Relaxed structures: MgZn5O6

In MgZn5O6, every O atom was replaced by S or Se. Each began in the structure of MgZn5O6, and the atoms and the lattice relaxed within its symmetry.

MgZn5O6 (P3m1), relaxed in LDA (VASP):
{"group": "P3m1", "cell": {"a": 3.208, "c": 15.416}, "sites": [["Mg", "1a", 0, 0, 0.4983], ["O", "1a", 0, 0, 0.2942], ["O", "1a", 0, 0, 0.6256], ["O", "1a", 0, 0, 0.9603], ["O", "1c", "2/3", "1/3", 0.1272], ["O", "1c", "2/3", "1/3", 0.4609], ["O", "1c", "2/3", "1/3", 0.7933], ["Zn", "1a", 0, 0, 0.167], ["Zn", "1a", 0, 0, 0.8331], ["Zn", "1c", "2/3", "1/3", 0.0001], ["Zn", "1c", "2/3", "1/3", 0.3342], ["Zn", "1c", "2/3", "1/3", 0.6663]]}

MgZn5S6 (P3m1), relaxed in LDA (VASP):
{"group": "P3m1", "cell": {"a": 3.776, "c": 18.657}, "sites": [["Mg", "1a", 0, 0, 0.5014], ["S", "1a", 0, 0, 0.2886], ["S", "1a", 0, 0, 0.6317], ["S", "1a", 0, 0, 0.9604], ["S", "1c", "2/3", "1/3", 0.1245], ["S", "1c", "2/3", "1/3", 0.4522], ["S", "1c", "2/3", "1/3", 0.7963], ["Zn", "1a", 0, 0, 0.1652], ["Zn", "1a", 0, 0, 0.8369], ["Zn", "1c", "2/3", "1/3", 0.0011], ["Zn", "1c", "2/3", "1/3", 0.3293], ["Zn", "1c", "2/3", "1/3", 0.673]]}
